Relaxed structures: NbTiO4

The crystal structure of NbTiO4 was changed from P4/mmm to Cmmm or P21/c. The composition was held, and the atoms and the lattice relaxed within each structure's symmetry.

NbTiO4 (P21/c), spin-polarized, relaxed in PBEsol (Quantum ESPRESSO):
{"group": "P2_1/c", "cell": {"a": 5.576, "b": 4.72, "c": 5.595, "beta": 115.54}, "sites": [["Nb", "2a", 0, 0, 0], ["O", "4e", 0.1529, 0.6973, 0.8517], ["O", "4e", 0.3503, 0.2001, 0.1534], ["Ti", "2d", 0.5, 0, 0.5]]}
